In2S2Se (R-3m)

This crystal was derived from Sb2S2Se (R-3m) by replacing Sb by In.

How was it computed?
The geometry is from HSE06+D3 (VASP, 450 eV cutoff) under symmetry constraints. Values from r2SCAN+D3(BJ) (our DFT code) and r2SCAN+rVV10+SOC (our DFT code) follow a separate relaxation.

Computing times, on virtual CPUs of a shared AMD EPYC server
Method | k-points | One run
HSE06+D3 (VASP) | 4×4×4 | not given
r2SCAN+D3(BJ) (our DFT code) | 8×8×8 | 33 s on 1 CPU
r2SCAN+rVV10+SOC (our DFT code) | 8×8×8 | 36 s on 2 CPUs
ωB97X (VASP) | 4×4×4 | not given
One run is the wall time to compute the 5-atom cell from scratch, at fixed geometry with those k-points, plus any analysis of its bands, orbitals and charges, which differs between methods. Semilocal runs correct the energies, forces and stresses of HSE06+D3 (VASP) for a coarse k-mesh, and a single run's time leaves them out.

The formation energy's elemental references include the S8 molecule. HSE06+D3 (VASP): In tests on layered crystals, this functional mostly had a layer's own lattice within 1%, but put the layers 2 to 3% too far apart. The HSE06+D3 k-mesh is coarse, which can put its gap about 0.1 eV off.

Where are the atoms?
{"space_group": "R-3m (No. 166, hexagonal axes)", "abc_angstrom": [3.847, 3.847, 27.607], "angles": [90, 90, 120], "sites": [["S", "6c", 0, 0, 0.2224], ["Se", "3a", 0, 0, 0], ["In", "6c", 0, 0, 0.4016]]}

What does the calculation predict?
Property | Method and value
Band gap (eV) | HSE06+D3 gives 1.21, r2SCAN+D3(BJ) gives 0.69, r2SCAN+rVV10+SOC gives 0.65
Formation energy (eV/atom) | r2SCAN+D3(BJ) gives −0.761, r2SCAN+rVV10+SOC gives −0.753
Volume per atom (Å³) | HSE06+D3 gives 23.59, r2SCAN+D3(BJ) gives 23.32, r2SCAN+rVV10+SOC gives 23.33
Harmonic-mean electron mass (m_e) | r2SCAN+D3(BJ) gives 0.248, r2SCAN+rVV10+SOC gives 0.243

In HSE06+D3 the gap is indirect; the conduction edge is mainly In s and S p. ωB97X typically makes a semiconductor's gap 4.2 eV too wide. The hybrid ωB97X in the program VASP disagrees on the band gap, giving 5.21 eV. LDA in our DFT code disagrees on the band gap, giving 0.00 eV.

What is known of its stability?
At 0 K, HSE06+D3 finds it unstable, with imaginary vibration at the zone centre (down to 67i cm⁻¹).